Relaxed structures: Ag2CO3

In Ag2CO3, one Ag atom in 12 was replaced by Al, Fe or Sb. All runs used one cell of 36 atoms, in which the atoms and the lattice relaxed.

Fe substituting for Ag in Ag2CO3 (P21/m), 1 in 12, spin-polarized, relaxed in PBEsol:
36
Lattice="-3.4915 -0.0232 5.0044 5.9469 0.0086 4.6171 0.0301 9.6075 -0.0217" pbc="T T T"
Ag 0.945 9.02 0.917
Fe 0.514 5.56 1.081
C 0.4 2.555 1.371
O 0.635 3.762 1.824
O 0.737 1.537 2.045
O 1.991 6.087 2.626
O -0.826 6.127 2.716
O 2.198 8.312 2.701
O -0.898 8.36 2.831
C 2.356 7.155 3.253
C -0.629 7.224 3.378
Ag 2.197 0.598 3.811
Ag 1.918 4.055 3.765
Ag -0.96 0.672 3.932
Ag -1.433 4.213 4.059
O 2.901 7.087 4.425
O -0.154 7.183 4.583
O 5.751 2.447 4.842
O -3.335 7.008 4.883
O 2.679 2.349 4.965
O -0.42 2.397 5.11
Ag 3.381 5.36 5.648
Ag 3.634 8.828 5.648
Ag 0.289 5.39 5.753
Ag 0.539 8.928 5.787
C 3.229 2.337 6.142
C 0.107 2.383 6.292
O 3.5 1.228 6.728
O 3.494 3.462 6.719
O 0.395 1.276 6.886
O 0.337 3.508 6.891
O 1.77 6.067 7.639
O 1.915 8.273 7.767
C 2.089 7.119 8.295
Ag 1.822 0.618 8.741
Ag 1.671 4.185 8.743

Sb substituting for Ag in Ag2CO3 (P21/m), 1 in 12, relaxed in PBEsol:
36
Lattice="-4.1869 0.1615 5.8931 5.7544 -0.2096 4.373 -0.326 9.6011 0.0129" pbc="T T T"
O 0.01 2.427 0.13
Sb 0.554 5.351 0.947
C 0.471 2.347 1.347
O 0.745 1.226 1.878
O 0.652 3.443 2.014
O 1.272 8.049 2.959
O 1.298 5.812 3.075
O -1.854 8.492 3.393
O -1.974 6.268 3.483
C 1.584 6.998 3.596
Ag 1.412 0.457 4
C -1.576 7.378 3.982
Ag 1.895 4.022 4.096
Ag -1.505 0.812 4.39
Ag -2.205 4.291 4.636
O 2.168 6.977 4.74
O 2.259 2.206 5.087
O -0.875 7.358 5.078
O -3.983 7.445 5.46
O -1.038 2.522 5.576
Ag 3.696 5.335 5.726
Ag 2.516 8.725 5.916
C 2.717 2.203 6.316
Ag -0.42 9.061 6.271
Ag -0.926 5.668 6.616
Ag -3.306 9.156 6.643
C -0.497 2.475 6.76
O 2.94 1.058 6.875
O 2.932 3.303 6.916
O -0.156 1.356 7.301
O -0.31 3.577 7.387
O 0.571 6.131 8.308
O 0.56 8.355 8.31
C 0.962 7.245 8.815
Ag 1.226 0.675 9.166
Ag 0.588 4.123 9.348
